Relaxed structures: ScAlNb2O8

In ScAlNb2O8, one O atom in 32 (site 5 of 8) was replaced by N, S or Se. All runs used one cell of 48 atoms, in which the atoms and the lattice relaxed.

ScAlNb2O8 (Cm), relaxed in HSE06:
{"group": "Cm", "cell": {"a": 12.471, "b": 3.832, "c": 6.653, "beta": 107.15}, "sites": [["Al", "2a", 0.1993, 0, 0.8079], ["Nb", "2a", 0.1061, 0, 0.2366], ["Nb", "2a", 0.3995, 0.5, 0.7777], ["O", "2a", 0.0571, 0, 0.8558], ["O", "2a", 0.1324, 0.5, 0.2127], ["O", "2a", 0.143, 0, 0.5181], ["O", "2a", 0.2379, 0.5, 0.8418], ["O", "2a", 0.248, 0, 0.1283], ["O", "2a", 0.3591, 0, 0.8048], ["O", "2a", 0.3672, 0.5, 0.4994], ["O", "2a", 0.4507, 0.5, 0.1327], ["Sc", "2a", 0.2998, 0.5, 0.1842]]}

N substituting for O (site 5 of 8) in ScAlNb2O8 (Cm), 1 in 32, spin-polarized, relaxed in HSE06:
48
Lattice="0 7.6635 0 2.0028 -3.8317 -6.3936 -12.4583 0 -0.0307" pbc="T T T"
O -5.098 -1.915 -5.565
O -1.408 -1.904 -5.606
O -7.638 0 -5.601
O -5.098 1.915 -5.565
O -1.408 1.904 -5.606
O -7.616 3.832 -5.59
O 1.141 0 -5.498
O 1.13 3.832 -5.539
Sc -0.865 3.832 -5.309
Sc -7.082 -1.911 -5.237
Sc -0.857 0 -5.213
Sc -7.082 1.911 -5.237
O -9.228 -1.911 -5.049
O -3.002 0 -5.026
O -9.228 1.911 -5.049
O -2.989 3.832 -5.045
Nb -3.372 -1.916 -4.885
Nb -3.372 1.916 -4.885
Nb -9.605 3.832 -4.901
Nb -9.6 0 -4.846
O -6.905 -1.897 -3.221
O -0.663 0 -3.203
O -6.905 1.897 -3.221
N -0.619 3.832 -3.23
O -9.706 0 -3.068
O -3.481 1.933 -3.099
O -9.696 3.832 -3.111
O -3.481 5.731 -3.099
Nb -0.806 0 -1.431
Nb -7.038 1.913 -1.448
Nb -0.81 3.832 -1.381
Nb -7.038 5.751 -1.448
O -7.596 0 -1.252
Al -3.363 1.922 -1.25
Al -9.578 3.832 -1.26
O -7.595 3.832 -1.274
Al -3.363 5.741 -1.25
Al -9.594 0 -1.222
O -1.383 1.894 -1.219
O -1.383 5.77 -1.219
O -2.97 0 -1.056
O -9.179 1.919 -1.022
O -5.234 1.921 -0.96
O -11.456 3.832 -1.039
O -2.946 3.832 -1.023
O -9.179 5.745 -1.022
O -5.234 5.743 -0.96
O -11.457 0 -0.942

N substituting for O (site 5 of 8) in ScAlNb2O8 (Cm), 1 in 32, spin-polarized, relaxed in PBEsol:
48
Lattice="0 7.6745 0 2.0064 -3.8373 -6.3811 -12.483 0 -0.0314" pbc="T T T"
O -5.119 -1.916 -5.557
O -1.398 -1.905 -5.599
O -7.646 0 -5.602
O -5.119 1.916 -5.557
O -1.398 1.905 -5.599
O -7.616 3.837 -5.581
O 1.135 0 -5.489
O 1.122 3.837 -5.523
Sc -0.869 3.837 -5.284
Sc -7.098 -1.913 -5.221
Sc -0.858 0 -5.195
Sc -7.098 1.913 -5.221
O -9.243 -1.912 -5.056
O -9.243 1.912 -5.056
O -3.003 0 -5.029
O -2.99 3.837 -5.037
Nb -3.373 -1.917 -4.893
Nb -9.615 0 -4.851
Nb -3.373 1.917 -4.893
Nb -9.615 3.837 -4.91
O -6.916 -1.897 -3.22
O -0.659 0 -3.203
O -6.916 1.897 -3.22
N -0.614 3.837 -3.226
O -9.725 0 -3.061
O -3.491 1.929 -3.092
O -9.697 3.837 -3.106
O -3.491 5.745 -3.092
Nb -0.819 0 -1.414
Nb -7.061 1.915 -1.431
Nb -0.828 3.837 -1.379
Nb -7.061 5.76 -1.431
Al -9.594 3.837 -1.253
O -7.61 3.837 -1.265
Al -9.612 0 -1.214
O -7.614 0 -1.244
Al -3.37 1.921 -1.243
O -1.392 1.895 -1.215
Al -3.37 5.753 -1.243
O -1.392 5.78 -1.215
O -2.983 0 -1.058
O -9.203 1.92 -1.024
O -11.475 3.837 -1.049
O -2.964 3.837 -1.033
O -9.203 5.755 -1.024
O -11.48 0 -0.921
O -5.244 1.919 -0.938
O -5.244 5.755 -0.938

N substituting for O (site 5 of 8) in ScAlNb2O8 (Cm), 1 in 32, spin-polarized, relaxed in r2SCAN:
48
Lattice="0 7.6808 0 2.0105 -3.8404 -6.4114 -12.4856 0 -0.0243" pbc="T T T"
O -5.109 -1.918 -5.578
O -1.399 -1.907 -5.628
O -7.644 0 -5.62
O -5.109 1.918 -5.578
O -1.399 1.907 -5.628
O -7.62 3.84 -5.606
O 1.133 3.84 -5.552
O 1.143 0 -5.513
Sc -0.861 3.84 -5.321
Sc -7.092 -1.915 -5.247
Sc -0.852 0 -5.226
Sc -7.092 1.915 -5.247
O -9.245 -1.915 -5.064
O -9.245 1.915 -5.064
O -2.99 3.84 -5.057
O -3.004 0 -5.043
Nb -3.374 -1.92 -4.894
Nb -9.616 0 -4.851
Nb -3.374 1.92 -4.894
Nb -9.619 3.84 -4.906
O -6.922 -1.901 -3.235
O -0.666 0 -3.22
O -6.922 1.901 -3.235
N -0.618 3.84 -3.245
O -9.724 0 -3.061
O -3.485 1.935 -3.094
O -9.708 3.84 -3.103
O -3.485 5.746 -3.094
Nb -0.809 0 -1.433
Nb -7.054 1.917 -1.447
Nb -0.816 3.84 -1.389
Nb -7.054 5.764 -1.447
Al -9.599 3.84 -1.25
O -7.614 3.84 -1.268
Al -9.615 0 -1.215
O -7.616 0 -1.247
Al -3.371 1.924 -1.246
O -1.391 1.897 -1.218
Al -3.371 5.756 -1.246
O -1.391 5.783 -1.218
O -2.988 0 -1.061
O -9.209 1.922 -1.023
O -5.241 1.924 -0.958
O -11.476 3.84 -1.038
O -2.962 3.84 -1.032
O -9.209 5.758 -1.023
O -5.241 5.757 -0.958
O -11.477 0 -0.936

S substituting for O (site 5 of 8) in ScAlNb2O8 (Cm), 1 in 32, relaxed in HSE06:
48
Lattice="0 7.6461 0 1.9952 -3.8231 -6.5013 -12.4267 0 -0.0365" pbc="T T T"
O 1.162 3.823 -5.764
O -5.085 -1.936 -5.67
O -1.439 -1.889 -5.741
O -5.085 1.936 -5.67
O -1.439 1.889 -5.741
O -7.663 3.823 -5.682
O 1.107 0 -5.551
Sc -0.894 3.823 -5.624
O -7.569 0 -5.539
Sc -7.065 -1.925 -5.302
Sc -0.89 0 -5.284
Sc -7.065 1.925 -5.302
O -2.99 3.823 -5.212
O -9.223 -1.922 -5.102
O -3.029 0 -5.089
O -9.223 1.922 -5.102
Nb -3.376 -1.924 -4.965
Nb -3.376 1.924 -4.965
Nb -9.55 0 -4.922
Nb -9.617 3.823 -4.929
O -0.736 0 -3.274
O -6.915 1.954 -3.263
S -0.235 3.823 -3.322
O -6.915 5.692 -3.263
O -3.479 1.98 -3.177
O -3.479 5.666 -3.177
O -9.629 0 -3.134
O -9.689 3.823 -3.129
Nb -0.772 0 -1.491
Nb -7.03 1.919 -1.489
Nb -7.03 5.728 -1.489
Al -9.563 0 -1.275
O -7.589 0 -1.295
Al -3.372 1.966 -1.331
Al -9.571 3.823 -1.265
O -7.596 3.823 -1.265
Al -3.372 5.68 -1.331
O -2.988 0 -1.162
O -1.382 1.905 -1.224
Nb -0.786 3.823 -1.223
O -1.382 5.741 -1.224
O -11.405 0 -1.105
O -9.17 1.924 -1.006
O -5.228 1.939 -1.03
O -2.949 3.823 -1.022
O -9.17 5.722 -1.006
O -5.228 5.707 -1.03
O -11.385 3.823 -0.75

S substituting for O (site 5 of 8) in ScAlNb2O8 (Cm), 1 in 32, relaxed in PBEsol:
48
Lattice="0 7.6588 0 1.9986 -3.8294 -6.4746 -12.4612 0 -0.0405" pbc="T T T"
O -5.115 -1.936 -5.654
O -1.428 -1.891 -5.726
O -5.115 1.936 -5.654
O -1.428 1.891 -5.726
O -7.664 3.829 -5.666
O 1.147 3.829 -5.737
O -7.579 0 -5.556
Sc -0.903 3.829 -5.591
O 1.1 0 -5.519
Sc -7.088 -1.927 -5.276
Sc -0.896 0 -5.259
Sc -7.088 1.927 -5.276
O -2.997 3.829 -5.207
O -9.241 -1.924 -5.097
O -3.034 0 -5.086
O -9.241 1.924 -5.097
Nb -3.381 -1.925 -4.974
Nb -3.381 1.925 -4.974
Nb -9.574 0 -4.923
Nb -9.637 3.829 -4.938
O -0.728 0 -3.266
O -6.93 1.949 -3.257
S -0.216 3.829 -3.313
O -6.93 5.71 -3.257
O -3.489 1.981 -3.171
O -3.489 5.678 -3.171
O -9.655 0 -3.117
O -9.723 3.829 -3.123
Nb -0.783 0 -1.467
Nb -7.061 1.921 -1.467
Nb -7.061 5.738 -1.467
Al -9.589 0 -1.258
O -7.609 0 -1.281
Al -3.381 1.966 -1.321
O -7.621 3.829 -1.26
Al -3.381 5.693 -1.321
O -3.001 0 -1.164
O -1.391 1.906 -1.222
Al -9.601 3.829 -1.245
Nb -0.804 3.829 -1.215
O -1.391 5.753 -1.222
O -11.438 0 -1.06
O -9.202 1.924 -1.009
O -5.245 1.941 -0.998
O -2.966 3.829 -1.026
O -9.202 5.735 -1.009
O -5.245 5.717 -0.998
O -11.425 3.829 -0.744

S substituting for O (site 5 of 8) in ScAlNb2O8 (Cm), 1 in 32, relaxed in r2SCAN:
48
Lattice="0 7.6632 0 2.0018 -3.8316 -6.5135 -12.4606 0 -0.0344" pbc="T T T"
O -1.433 -1.893 -5.761
O -1.433 1.893 -5.761
O 1.164 3.832 -5.779
O -5.102 -1.943 -5.68
O -5.102 1.943 -5.68
O -7.675 3.832 -5.7
O -7.579 0 -5.566
O 1.108 0 -5.555
Sc -0.892 3.832 -5.634
Sc -7.081 -1.931 -5.31
Sc -0.891 0 -5.297
Sc -7.081 1.931 -5.31
O -2.995 3.832 -5.23
O -9.247 -1.926 -5.115
O -3.038 0 -5.107
O -9.247 1.926 -5.115
Nb -3.382 -1.928 -4.975
Nb -3.382 1.928 -4.975
Nb -9.573 0 -4.927
Nb -9.641 3.832 -4.933
O -0.746 0 -3.29
O -6.936 1.959 -3.276
S -0.229 3.832 -3.334
O -6.936 5.704 -3.276
O -3.485 1.986 -3.174
O -3.485 5.677 -3.174
O -9.648 0 -3.125
O -9.707 3.832 -3.119
Nb -0.775 0 -1.493
Nb -7.051 1.923 -1.487
Nb -7.051 5.74 -1.487
Al -9.588 0 -1.266
O -7.611 0 -1.289
Al -3.382 1.97 -1.327
Al -9.597 3.832 -1.25
O -7.62 3.832 -1.257
Al -3.382 5.693 -1.327
O -3.007 0 -1.166
O -1.391 1.908 -1.225
Nb -0.79 3.832 -1.226
O -1.391 5.755 -1.225
O -11.431 0 -1.103
O -9.204 1.927 -1.007
O -5.239 1.944 -1.026
O -2.967 3.832 -1.029
O -9.204 5.736 -1.007
O -5.239 5.719 -1.026
O -11.414 3.832 -0.748

Se substituting for O (site 5 of 8) in ScAlNb2O8 (Cm), 1 in 32, relaxed in HSE06:
48
Lattice="-0.0437 7.6566 0.053 2.0086 -3.885 -6.4828 -12.4553 0.0707 -0.0616" pbc="T T T"
O -1.462 -1.924 -5.797
O 1.129 3.752 -5.706
O -5.108 -2.011 -5.644
O -7.605 -0.034 -5.552
O 1.092 -0.019 -5.587
O -5.134 1.91 -5.629
O -1.457 1.863 -5.622
O -7.725 3.799 -5.639
Sc -0.919 3.79 -5.478
Sc -7.091 -1.963 -5.286
Sc -0.907 -0.051 -5.269
Sc -7.118 1.901 -5.283
O -9.246 -1.958 -5.082
O -3.057 -0.042 -5.099
O -9.277 1.89 -5.128
O -3.008 3.792 -5.086
Nb -3.394 -1.966 -4.96
Nb -9.593 -0.034 -4.955
Nb -3.414 1.875 -4.931
Nb -9.67 3.79 -4.893
O -0.785 0.034 -3.263
O -6.966 1.978 -3.258
Se -0.003 4.677 -3.273
O -9.67 0.002 -3.163
O -6.939 5.721 -3.205
O -3.53 1.932 -3.146
O -9.668 3.742 -3.094
O -3.547 5.704 -3.117
Nb -0.793 0.004 -1.477
Nb -7.08 1.942 -1.485
O -1.348 1.986 -1.355
Nb -7.078 5.761 -1.433
Al -9.6 0.018 -1.306
O -7.621 0.014 -1.313
Al -3.422 1.977 -1.3
Al -3.412 5.733 -1.272
Al -9.61 3.829 -1.231
O -7.628 3.852 -1.223
Nb -0.812 3.851 -1.237
O -11.443 0.048 -1.132
O -2.992 0.068 -1.107
O -1.497 5.816 -1.097
O -9.199 1.935 -0.999
O -5.286 1.958 -1.027
O -2.977 3.853 -1.027
O -9.231 5.745 -0.997
O -5.267 5.765 -0.942
O -11.439 3.782 -0.757

Se substituting for O (site 5 of 8) in ScAlNb2O8 (Cm), 1 in 32, relaxed in PBEsol:
48
Lattice="-0.0483 7.669 0.0614 2.0118 -3.8998 -6.4513 -12.4858 0.0781 -0.0687" pbc="T T T"
O -1.45 -1.936 -5.765
O -5.137 -2.021 -5.623
O -7.621 -0.041 -5.552
O 1.085 -0.013 -5.57
O -5.165 1.9 -5.603
O -1.449 1.858 -5.592
O 1.101 3.73 -5.649
O -7.721 3.798 -5.617
Sc -0.933 3.79 -5.407
Sc -7.114 -1.97 -5.262
Sc -7.143 1.893 -5.251
Sc -0.908 -0.062 -5.239
O -9.266 -1.966 -5.08
O -3.059 -0.049 -5.094
O -9.293 1.883 -5.12
O -3.018 3.79 -5.051
Nb -3.399 -1.974 -4.962
Nb -9.62 -0.042 -4.956
Nb -3.424 1.866 -4.93
Nb -9.687 3.788 -4.908
Se 0.032 4.75 -3.253
O -0.768 0.018 -3.246
O -6.974 1.981 -3.247
O -6.952 5.739 -3.194
O -9.709 -0.003 -3.147
O -3.546 1.916 -3.13
O -9.701 3.746 -3.093
O -3.559 5.723 -3.095
Nb -7.107 1.949 -1.459
Nb -0.812 0.014 -1.445
O -1.369 1.989 -1.36
Nb -7.112 5.777 -1.409
Al -9.626 0.022 -1.292
O -7.641 0.018 -1.306
Al -3.424 1.981 -1.289
Al -9.64 3.837 -1.225
O -7.653 3.862 -1.218
Nb -0.828 3.873 -1.246
Al -3.426 5.755 -1.246
O -11.479 0.063 -1.068
O -3.004 0.066 -1.088
O -1.508 5.831 -1.09
O -9.229 1.939 -1.006
O -5.298 1.963 -0.986
O -2.993 3.865 -1.029
O -9.264 5.758 -1
O -5.287 5.784 -0.906
O -11.475 3.783 -0.763

Se substituting for O (site 5 of 8) in ScAlNb2O8 (Cm), 1 in 32, relaxed in r2SCAN:
48
Lattice="-0.0482 7.6731 0.0549 2.0142 -3.8961 -6.4923 -12.4828 0.078 -0.0638" pbc="T T T"
O -1.455 -1.928 -5.81
O -5.126 -2.024 -5.652
O 1.123 3.738 -5.714
O -7.741 3.807 -5.656
O -7.616 -0.034 -5.574
O 1.09 -0.013 -5.598
O -5.153 1.921 -5.635
O -1.454 1.869 -5.639
Sc -0.92 3.801 -5.473
Sc -7.108 -1.969 -5.295
Sc -0.908 -0.051 -5.282
Sc -7.136 1.906 -5.29
O -9.271 -1.963 -5.095
O -3.068 -0.041 -5.122
O -9.298 1.893 -5.143
O -3.012 3.801 -5.085
Nb -3.4 -1.969 -4.969
Nb -9.617 -0.034 -4.964
Nb -3.423 1.879 -4.938
Nb -9.695 3.797 -4.896
O -0.799 0.043 -3.279
O -6.982 1.989 -3.271
Se 0.023 4.714 -3.283
O -9.689 0.005 -3.159
O -6.961 5.732 -3.219
O -3.539 1.93 -3.14
O -9.676 3.744 -3.085
O -3.556 5.728 -3.111
Nb -0.798 0.011 -1.48
Nb -7.098 1.95 -1.483
O -1.363 1.993 -1.356
Nb -7.1 5.777 -1.433
Al -9.621 0.022 -1.302
O -7.642 0.017 -1.314
Al -3.427 1.984 -1.296
Al -3.424 5.754 -1.264
Al -9.632 3.838 -1.222
O -7.648 3.864 -1.213
Nb -0.815 3.872 -1.249
O -11.466 0.059 -1.135
O -3.009 0.068 -1.103
O -1.508 5.83 -1.105
O -9.228 1.94 -1.002
O -5.293 1.963 -1.018
O -2.996 3.867 -1.036
O -9.265 5.76 -1.001
O -5.28 5.785 -0.939
O -11.464 3.788 -0.763
